Relaxed structures: TaNb5N6

In TaNb5N6, every Ta atom was replaced by Ti, V or Mo. Each began in the structure of TaNb5N6, and the atoms and the lattice relaxed within its symmetry.

TaNb5N6 (P-62m), relaxed in LDA (Quantum ESPRESSO):
{"group": "P-62m", "cell": {"a": 5.091, "c": 5.481}, "sites": [["N", "6i", 0, 0.6703, 0.251], ["Nb", "2d", "1/3", "2/3", 0.5], ["Nb", "3f", 0, 0.3348, 0], ["Ta", "1b", 0, 0, 0.5]]}

TaNb5N6 (P-62m), relaxed in r2SCAN+D3(BJ) (our DFT code):
{"group": "P-62m", "cell": {"a": 5.12, "c": 5.567}, "sites": [["N", "6i", 0, 0.6702, 0.2506], ["Nb", "2d", "1/3", "2/3", 0.5], ["Nb", "3f", 0, 0.3346, 0], ["Ta", "1b", 0, 0, 0.5]]}

TaNb5N6 (P-62m), relaxed in rMS-RPBEl (VASP):
{"group": "P-62m", "cell": {"a": 5.145, "c": 5.568}, "sites": [["N", "6i", 0, 0.6698, 0.2506], ["Nb", "2d", "1/3", "2/3", 0.5], ["Nb", "3f", 0, 0.3346, 0], ["Ta", "1b", 0, 0, 0.5]]}

TaNb5N6 (P-62m), relaxed in HSE06 (our DFT code):
{"group": "P-62m", "cell": {"a": 5.109, "c": 5.551}, "sites": [["N", "6i", 0, 0.6697, 0.2502], ["Nb", "2d", "1/3", "2/3", 0.5], ["Nb", "3f", 0, 0.3345, 0], ["Ta", "1b", 0, 0, 0.5]]}

TaNb5N6 (P-62m), relaxed in HSEsol (our DFT code):
{"group": "P-62m", "cell": {"a": 5.084, "c": 5.516}, "sites": [["N", "6i", 0, 0.6695, 0.2503], ["Nb", "2d", "1/3", "2/3", 0.5], ["Nb", "3f", 0, 0.3344, 0], ["Ta", "1b", 0, 0, 0.5]]}

TaNb5N6 (P-62m), relaxed in rev-vdW-DF2 (CP2K):
{"group": "P-62m", "cell": {"a": 5.142, "c": 5.574}, "sites": [["N", "6i", 0, 0.671, 0.2512], ["Nb", "2d", "1/3", "2/3", 0.5], ["Nb", "3f", 0, 0.335, 0], ["Ta", "1b", 0, 0, 0.5]]}

TiNb5N6 (P-62m), relaxed in PBEsol (our DFT code):
{"group": "P-62m", "cell": {"a": 5.112, "c": 5.436}, "sites": [["N", "6i", 0, 0.6694, 0.251], ["Nb", "2d", "1/3", "2/3", 0.5], ["Nb", "3f", 0, 0.3336, 0], ["Ti", "1b", 0, 0, 0.5]]}

TiNb5N6 (P-62m), relaxed in r2SCAN+D3(BJ) (our DFT code):
{"group": "P-62m", "cell": {"a": 5.115, "c": 5.478}, "sites": [["N", "6i", 0, 0.6693, 0.2508], ["Nb", "2d", "1/3", "2/3", 0.5], ["Nb", "3f", 0, 0.3337, 0], ["Ti", "1b", 0, 0, 0.5]]}

TiNb5N6 (P-62m), relaxed in HSE06 (our DFT code):
{"group": "P-62m", "cell": {"a": 5.104, "c": 5.458}, "sites": [["N", "6i", 0, 0.6694, 0.2505], ["Nb", "2d", "1/3", "2/3", 0.5], ["Nb", "3f", 0, 0.3339, 0], ["Ti", "1b", 0, 0, 0.5]]}

TiNb5N6 (P-62m), relaxed in HSEsol (our DFT code):
{"group": "P-62m", "cell": {"a": 5.077, "c": 5.424}, "sites": [["N", "6i", 0, 0.6696, 0.2507], ["Nb", "2d", "1/3", "2/3", 0.5], ["Nb", "3f", 0, 0.3339, 0], ["Ti", "1b", 0, 0, 0.5]]}

VNb5N6 (P-62m), relaxed in PBEsol (our DFT code):
{"group": "P-62m", "cell": {"a": 5.073, "c": 5.446}, "sites": [["N", "6i", 0, 0.6728, 0.2544], ["Nb", "2d", "1/3", "2/3", 0.5], ["Nb", "3f", 0, 0.3338, 0], ["V", "1b", 0, 0, 0.5]]}

VNb5N6 (P-62m), relaxed in r2SCAN+D3(BJ) (our DFT code):
{"group": "P-62m", "cell": {"a": 5.074, "c": 5.495}, "sites": [["N", "6i", 0, 0.6716, 0.2544], ["Nb", "2d", "1/3", "2/3", 0.5], ["Nb", "3f", 0, 0.3335, 0], ["V", "1b", 0, 0, 0.5]]}

VNb5N6 (P-62m), relaxed in HSE06 (our DFT code):
{"group": "P-62m", "cell": {"a": 5.06, "c": 5.48}, "sites": [["N", "6i", 0, 0.6703, 0.2542], ["Nb", "2d", "1/3", "2/3", 0.5], ["Nb", "3f", 0, 0.3333, 0], ["V", "1b", 0, 0, 0.5]]}

VNb5N6 (P-62m), relaxed in HSEsol (our DFT code):
{"group": "P-62m", "cell": {"a": 5.033, "c": 5.446}, "sites": [["N", "6i", 0, 0.6711, 0.2544], ["Nb", "2d", "1/3", "2/3", 0.5], ["Nb", "3f", 0, 0.3334, 0], ["V", "1b", 0, 0, 0.5]]}

MoNb5N6 (P-62m), relaxed in PBEsol (our DFT code):
{"group": "P-62m", "cell": {"a": 5.098, "c": 5.506}, "sites": [["Mo", "1b", 0, 0, 0.5], ["N", "6i", 0, 0.6694, 0.253], ["Nb", "2d", "1/3", "2/3", 0.5], ["Nb", "3f", 0, 0.3344, 0]]}

MoNb5N6 (P-62m), relaxed in LDA (Quantum ESPRESSO):
{"group": "P-62m", "cell": {"a": 5.072, "c": 5.476}, "sites": [["Mo", "1b", 0, 0, 0.5], ["N", "6i", 0, 0.6694, 0.253], ["Nb", "2d", "1/3", "2/3", 0.5], ["Nb", "3f", 0, 0.3344, 0]]}

MoNb5N6 (P-62m), relaxed in r2SCAN+D3(BJ) (our DFT code):
{"group": "P-62m", "cell": {"a": 5.098, "c": 5.562}, "sites": [["Mo", "1b", 0, 0, 0.5], ["N", "6i", 0, 0.669, 0.2533], ["Nb", "2d", "1/3", "2/3", 0.5], ["Nb", "3f", 0, 0.3343, 0]]}

MoNb5N6 (P-62m), relaxed in rMS-RPBEl (VASP):
{"group": "P-62m", "cell": {"a": 5.123, "c": 5.563}, "sites": [["Mo", "1b", 0, 0, 0.5], ["N", "6i", 0, 0.6688, 0.253], ["Nb", "2d", "1/3", "2/3", 0.5], ["Nb", "3f", 0, 0.3343, 0]]}

MoNb5N6 (P-62m), relaxed in HSE06 (our DFT code):
{"group": "P-62m", "cell": {"a": 5.084, "c": 5.536}, "sites": [["Mo", "1b", 0, 0, 0.5], ["N", "6i", 0, 0.6688, 0.2534], ["Nb", "2d", "1/3", "2/3", 0.5], ["Nb", "3f", 0, 0.3344, 0]]}

MoNb5N6 (P-62m), relaxed in HSEsol (our DFT code):
{"group": "P-62m", "cell": {"a": 5.059, "c": 5.503}, "sites": [["Mo", "1b", 0, 0, 0.5], ["N", "6i", 0, 0.669, 0.2534], ["Nb", "2d", "1/3", "2/3", 0.5], ["Nb", "3f", 0, 0.3345, 0]]}

MoNb5N6 (P-62m), relaxed in rev-vdW-DF2 (CP2K):
{"group": "P-62m", "cell": {"a": 5.121, "c": 5.575}, "sites": [["Mo", "1b", 0, 0, 0.5], ["N", "6i", 0, 0.6689, 0.2531], ["Nb", "2d", "1/3", "2/3", 0.5], ["Nb", "3f", 0, 0.3342, 0]]}
